Monoclinic NaAlAs from first principles

This crystal was built from NaInSb (P1) by replacing Sb by As, then replacing In by Al.

r2SCAN: meta-GGA DFT (VASP), gave the structure
HSE06: hybrid DFT (VASP), at the r2SCAN geometry
PBEsol: plane-wave DFT (VASP), relaxed for itself
PET-MAD-S 1.6: machine-learned potential, relaxed for itself

Computing times, on virtual CPUs of a shared Intel Xeon server
Method | k-points | One run
r2SCAN (VASP) | 9×9×9 | not given
r2SCAN (GPAW) | 9×9×9 | 9 min on 6 CPUs
PBEsol (VASP) | 9×9×9 | not given
TM (VASP) | 9×9×9 | not given
r2SCAN+D3(BJ) (VASP) | 9×9×9 | not given
HSE06 (VASP) | 5×5×5 | not given
PET-MAD-S 1.6 | n/a | under 1 s on 1 CPU
One run is the wall time to compute the 6-atom cell from scratch, at fixed geometry with those k-points, plus any analysis of its bands, orbitals and charges, which differs between methods.

Method | Band gap (eV) | Formation energy (eV/atom) | Volume per atom (Å³) | Bulk modulus (GPa)
r2SCAN | 0.16 | −0.549 | 22.01 | n/a
HSE06 | 0.39 | n/a | n/a | n/a
PBEsol | 0.00 | −0.392 | 21.92 | n/a
PET-MAD-S 1.6 | n/a | −0.546 | 22.10 | 40

At 0 K, PET-MAD-S 1.6 finds no imaginary vibration in a supercell of 24 atoms.

The crystal is monoclinic (C2/m). Its primitive cell in extended XYZ format, in Å:
6
Lattice="1.3761 -3.6504 0.0046 5.3999 -0.049 -0.0476 2.0183 -1.3153 6.7102" pbc="T T T"
Na 7.381 -2.141 6.407
Na 3.145 -1.659 1.567
Al 4.472 -3.241 4.323
Al 7.431 -4.21 3.655
As 5.948 -4.767 5.667
As 5.955 -2.684 2.311